Relaxed structures: TiCu2Sb

In TiCu2Sb, one Sb atom in 8 was replaced by Ge or As. All runs used one cell of 32 atoms, in which the atoms and the lattice relaxed.

TiCu2Sb (P4/mmm), relaxed in PBEsol:
{"group": "P4/mmm", "cell": {"a": 3.88, "c": 3.979}, "sites": [["Cu", "2e", 0, 0.5, 0.5], ["Sb", "1c", 0.5, 0.5, 0], ["Ti", "1a", 0, 0, 0]]}

TiCu2Sb (P4/mmm), relaxed in r2SCAN+D3(BJ):
{"group": "P4/mmm", "cell": {"a": 3.88, "c": 3.972}, "sites": [["Cu", "2e", 0, 0.5, 0.5], ["Sb", "1c", 0.5, 0.5, 0], ["Ti", "1a", 0, 0, 0]]}

TiCu2Sb (P4/mmm), relaxed in HSE06:
{"group": "P4/mmm", "cell": {"a": 3.898, "c": 4.068}, "sites": [["Cu", "2e", 0, 0.5, 0.5], ["Sb", "1c", 0.5, 0.5, 0], ["Ti", "1a", 0, 0, 0]]}

Ge substituting for Sb in TiCu2Sb (P4/mmm), 1 in 8, relaxed in r2SCAN:
{"group": "I4/mmm", "cell": {"a": 10.971, "c": 8.027}, "sites": [["Cu", "16k", 0.1251, 0.3749, 0.25], ["Cu", "16m", 0.1222, 0.1222, 0.2459], ["Ge", "2a", 0, 0, 0], ["Sb", "2b", 0, 0, 0.5], ["Sb", "4c", 0, 0.5, 0], ["Sb", "8h", 0.25, 0.25, 0], ["Ti", "8i", 0, 0.2439, 0], ["Ti", "8j", 0, 0.2495, 0.5]]}

Ge substituting for Sb in TiCu2Sb (P4/mmm), 1 in 8, relaxed in PBEsol:
{"group": "I4/mmm", "cell": {"a": 10.9, "c": 7.96}, "sites": [["Cu", "16k", 0.1251, 0.3749, 0.25], ["Cu", "16m", 0.1223, 0.1223, 0.2459], ["Ge", "2a", 0, 0, 0], ["Sb", "2b", 0, 0, 0.5], ["Sb", "4c", 0, 0.5, 0], ["Sb", "8h", 0.25, 0.25, 0.5], ["Ti", "8i", 0, 0.2443, 0], ["Ti", "8j", 0, 0.2494, 0.5]]}

Ge substituting for Sb in TiCu2Sb (P4/mmm), 1 in 8, relaxed in r2SCAN+D3(BJ):
{"group": "I4/mmm", "cell": {"a": 10.893, "c": 7.953}, "sites": [["Cu", "16k", 0.1251, 0.3749, 0.25], ["Cu", "16m", 0.1223, 0.1223, 0.246], ["Ge", "2a", 0, 0, 0], ["Sb", "2b", 0, 0, 0.5], ["Sb", "4c", 0, 0.5, 0], ["Sb", "8h", 0.25, 0.25, 0.5], ["Ti", "8i", 0, 0.2441, 0], ["Ti", "8j", 0, 0.2495, 0.5]]}

Ge substituting for Sb in TiCu2Sb (P4/mmm), 1 in 8, relaxed in HSE06:
{"group": "I4/mmm", "cell": {"a": 10.945, "c": 8.155}, "sites": [["Cu", "16k", 0.1251, 0.3749, 0.25], ["Cu", "16m", 0.1227, 0.1227, 0.2467], ["Ge", "2a", 0, 0, 0], ["Sb", "2b", 0, 0, 0.5], ["Sb", "4c", 0, 0.5, 0], ["Sb", "8h", 0.2498, 0.2498, 0], ["Ti", "8i", 0, 0.2437, 0], ["Ti", "8j", 0, 0.2496, 0.5]]}

As substituting for Sb in TiCu2Sb (P4/mmm), 1 in 8, relaxed in r2SCAN:
{"group": "I4/mmm", "cell": {"a": 10.965, "c": 8.046}, "sites": [["As", "2a", 0, 0, 0], ["Cu", "16k", 0.1245, 0.3755, 0.25], ["Cu", "16m", 0.1245, 0.1245, 0.2517], ["Sb", "2b", 0, 0, 0.5], ["Sb", "4c", 0, 0.5, 0], ["Sb", "8h", 0.2496, 0.2496, 0], ["Ti", "8i", 0, 0.2392, 0], ["Ti", "8j", 0, 0.2499, 0.5]]}

As substituting for Sb in TiCu2Sb (P4/mmm), 1 in 8, relaxed in PBEsol:
{"group": "I4/mmm", "cell": {"a": 10.891, "c": 7.98}, "sites": [["As", "2a", 0, 0, 0], ["Cu", "16k", 0.1245, 0.3755, 0.25], ["Cu", "16m", 0.1243, 0.1243, 0.2512], ["Sb", "2b", 0, 0, 0.5], ["Sb", "4c", 0, 0.5, 0], ["Sb", "8h", 0.2497, 0.2497, 0], ["Ti", "8i", 0, 0.2395, 0], ["Ti", "8j", 0, 0.2498, 0.5]]}

As substituting for Sb in TiCu2Sb (P4/mmm), 1 in 8, relaxed in r2SCAN+D3(BJ):
{"group": "I4/mmm", "cell": {"a": 10.888, "c": 7.966}, "sites": [["As", "2a", 0, 0, 0], ["Cu", "16k", 0.1245, 0.3755, 0.25], ["Cu", "16m", 0.1244, 0.1244, 0.2513], ["Sb", "2b", 0, 0, 0.5], ["Sb", "4c", 0, 0.5, 0], ["Sb", "8h", 0.2496, 0.2496, 0], ["Ti", "8i", 0, 0.2397, 0], ["Ti", "8j", 0, 0.2498, 0.5]]}

As substituting for Sb in TiCu2Sb (P4/mmm), 1 in 8, relaxed in HSE06:
{"group": "I4/mmm", "cell": {"a": 10.939, "c": 8.169}, "sites": [["As", "2a", 0, 0, 0], ["Cu", "16k", 0.1244, 0.3756, 0.25], ["Cu", "16m", 0.1247, 0.1247, 0.2519], ["Sb", "2b", 0, 0, 0.5], ["Sb", "4c", 0, 0.5, 0], ["Sb", "8h", 0.2494, 0.2494, 0], ["Ti", "8i", 0, 0.2388, 0], ["Ti", "8j", 0, 0.2499, 0.5]]}
